Relaxed structures: Cr2MnPd9

In Cr2MnPd9, one Pd atom in 36 (site 3 of 4) was replaced by Cu or Zn. All runs used one cell of 48 atoms, in which the atoms and the lattice relaxed.

Cr2MnPd9 (P4/mmm), spin-polarized, relaxed in r2SCAN:
{"group": "P4/mmm", "cell": {"a": 3.896, "c": 11.691}, "sites": [["Cr", "2g", 0, 0, 0.3344], ["Mn", "1a", 0, 0, 0], ["Pd", "1c", 0.5, 0.5, 0], ["Pd", "2e", 0, 0.5, 0.5], ["Pd", "2h", 0.5, 0.5, 0.3339], ["Pd", "4i", 0, 0.5, 0.1677]]}

Cr2MnPd9 (P4/mmm), spin-polarized, relaxed in PBEsol:
{"group": "P4/mmm", "cell": {"a": 3.839, "c": 11.533}, "sites": [["Cr", "2g", 0, 0, 0.3335], ["Mn", "1a", 0, 0, 0], ["Pd", "1c", 0.5, 0.5, 0], ["Pd", "2e", 0, 0.5, 0.5], ["Pd", "2h", 0.5, 0.5, 0.3343], ["Pd", "4i", 0, 0.5, 0.1687]]}

Cu substituting for Pd (site 3 of 4) in Cr2MnPd9 (P4/mmm), 1 in 36, spin-polarized, relaxed in r2SCAN:
{"group": "I4mm", "cell": {"a": 7.792, "c": 23.269}, "sites": [["Cr", "8c", 0.249, 0.249, 0.5824], ["Cr", "8c", 0.2492, 0.2492, 0.9171], ["Cu", "2a", 0, 0, 0.4168], ["Mn", "8c", 0.2489, 0.2489, 0.2505], ["Pd", "2a", 0, 0, 0.0825], ["Pd", "2a", 0, 0, 0.2506], ["Pd", "2a", 0, 0, 0.5827], ["Pd", "2a", 0, 0, 0.7504], ["Pd", "2a", 0, 0, 0.9169], ["Pd", "4b", 0, 0.5, 0.0824], ["Pd", "4b", 0, 0.5, 0.2507], ["Pd", "4b", 0, 0.5, 0.417], ["Pd", "8d", 0, 0.2465, 0.4976], ["Pd", "8d", 0, 0.2468, 0.3363], ["Pd", "8d", 0, 0.25, 0.1659], ["Pd", "8d", 0, 0.2502, 0.6665], ["Pd", "8d", 0, 0.2508, 0.834], ["Pd", "8d", 0, 0.251, 0.9997]]}

Cu substituting for Pd (site 3 of 4) in Cr2MnPd9 (P4/mmm), 1 in 36, spin-polarized, relaxed in PBEsol:
{"group": "I4mm", "cell": {"a": 7.677, "c": 22.978}, "sites": [["Cr", "8c", 0.2487, 0.2487, 0.9167], ["Cr", "8c", 0.2492, 0.2492, 0.5831], ["Cu", "2a", 0, 0, 0.4171], ["Mn", "8c", 0.2491, 0.2491, 0.2503], ["Pd", "2a", 0, 0, 0.0826], ["Pd", "2a", 0, 0, 0.2506], ["Pd", "2a", 0, 0, 0.5823], ["Pd", "2a", 0, 0, 0.7502], ["Pd", "2a", 0, 0, 0.9171], ["Pd", "4b", 0, 0.5, 0.0823], ["Pd", "4b", 0, 0.5, 0.2506], ["Pd", "4b", 0, 0.5, 0.4171], ["Pd", "8d", 0, 0.2471, 0.3366], ["Pd", "8d", 0, 0.2471, 0.4978], ["Pd", "8d", 0, 0.2501, 0.6658], ["Pd", "8d", 0, 0.2501, 0.1655], ["Pd", "8d", 0, 0.2507, 0.8343], ["Pd", "8d", 0, 0.2507, 0.9999]]}

Zn substituting for Pd (site 3 of 4) in Cr2MnPd9 (P4/mmm), 1 in 36, spin-polarized, relaxed in r2SCAN:
{"group": "I4mm", "cell": {"a": 7.81, "c": 23.2}, "sites": [["Cr", "8c", 0.2455, 0.2455, 0.9171], ["Cr", "8c", 0.2488, 0.2488, 0.5825], ["Mn", "8c", 0.2485, 0.2485, 0.2505], ["Pd", "2a", 0, 0, 0.0826], ["Pd", "2a", 0, 0, 0.251], ["Pd", "2a", 0, 0, 0.5825], ["Pd", "2a", 0, 0, 0.7503], ["Pd", "2a", 0, 0, 0.9169], ["Pd", "4b", 0, 0.5, 0.0825], ["Pd", "4b", 0, 0.5, 0.2506], ["Pd", "4b", 0, 0.5, 0.417], ["Pd", "8d", 0, 0.2468, 0.4972], ["Pd", "8d", 0, 0.2473, 0.3368], ["Pd", "8d", 0, 0.2499, 0.1659], ["Pd", "8d", 0, 0.2501, 0.6665], ["Pd", "8d", 0, 0.2509, 0.8337], ["Pd", "8d", 0, 0.251, 0], ["Zn", "2a", 0, 0, 0.4167]]}

Zn substituting for Pd (site 3 of 4) in Cr2MnPd9 (P4/mmm), 1 in 36, spin-polarized, relaxed in PBEsol:
{"group": "I4mm", "cell": {"a": 7.694, "c": 22.942}, "sites": [["Cr", "8c", 0.245, 0.245, 0.9166], ["Cr", "8c", 0.2491, 0.2491, 0.5833], ["Mn", "8c", 0.2489, 0.2489, 0.2502], ["Pd", "2a", 0, 0, 0.0827], ["Pd", "2a", 0, 0, 0.251], ["Pd", "2a", 0, 0, 0.5821], ["Pd", "2a", 0, 0, 0.75], ["Pd", "2a", 0, 0, 0.9172], ["Pd", "4b", 0, 0.5, 0.0824], ["Pd", "4b", 0, 0.5, 0.2505], ["Pd", "4b", 0, 0.5, 0.4172], ["Pd", "8d", 0, 0.2476, 0.4976], ["Pd", "8d", 0, 0.2477, 0.3368], ["Pd", "8d", 0, 0.25, 0.6658], ["Pd", "8d", 0, 0.25, 0.1655], ["Pd", "8d", 0, 0.2507, 0.834], ["Pd", "8d", 0, 0.2507, 0.0001], ["Zn", "2a", 0, 0, 0.417]]}
